Relaxed structures: AlB3N2P2

In AlB3N2P2, every Al atom was replaced by Ga or In. Each began in the structure of AlB3N2P2, and the atoms and the lattice relaxed within its symmetry.

AlB3N2P2 (P3m1), unstable to distortion according to a learned potential, relaxed in rev-vdW-DF2 (VASP):
{"group": "P3m1", "cell": {"a": 3.06, "c": 13.411}, "sites": [["Al", "1b", "1/3", "2/3", 0.7357], ["B", "1a", 0, 0, 0.5186], ["B", "1a", 0, 0, 0.9905], ["B", "1b", "1/3", "2/3", 0.2536], ["N", "1b", "1/3", "2/3", 0.519], ["N", "1c", "2/3", "1/3", 0.7378], ["P", "1b", "1/3", "2/3", 0.9888], ["P", "1c", "2/3", "1/3", 0.2561]]}

GaB3N2P2 (P3m1), unstable to distortion according to a learned potential, relaxed in rev-vdW-DF2 (VASP):
{"group": "P3m1", "cell": {"a": 3.083, "c": 13.725}, "sites": [["B", "1a", 0, 0, 0.5111], ["B", "1a", 0, 0, 0.9938], ["B", "1b", "1/3", "2/3", 0.2522], ["Ga", "1b", "1/3", "2/3", 0.7424], ["N", "1b", "1/3", "2/3", 0.5114], ["N", "1c", "2/3", "1/3", 0.7424], ["P", "1b", "1/3", "2/3", 0.993], ["P", "1c", "2/3", "1/3", 0.2537]]}

InB3N2P2 (P3m1), unstable to distortion according to a learned potential, relaxed in rev-vdW-DF2 (VASP):
{"group": "P3m1", "cell": {"a": 3.139, "c": 13.224}, "sites": [["B", "1a", 0, 0, 0.5018], ["B", "1a", 0, 0, 0.9984], ["B", "1b", "1/3", "2/3", 0.2448], ["In", "1b", "1/3", "2/3", 0.7112], ["N", "1b", "1/3", "2/3", 0.507], ["N", "1c", "2/3", "1/3", 0.7783], ["P", "1b", "1/3", "2/3", 0.0007], ["P", "1c", "2/3", "1/3", 0.2577]]}

GaB3N2P2 (P3m1), held on the lattice of AlB3N2P2, relaxed in rev-vdW-DF2 (VASP):
{"group": "P3m1", "cell": {"a": 3.06, "c": 13.417}, "sites": [["B", "1a", 0, 0, 0.5109], ["B", "1a", 0, 0, 0.9943], ["B", "1b", "1/3", "2/3", 0.2507], ["Ga", "1b", "1/3", "2/3", 0.7427], ["N", "1b", "1/3", "2/3", 0.5113], ["N", "1c", "2/3", "1/3", 0.7425], ["P", "1b", "1/3", "2/3", 0.9933], ["P", "1c", "2/3", "1/3", 0.2543]]}
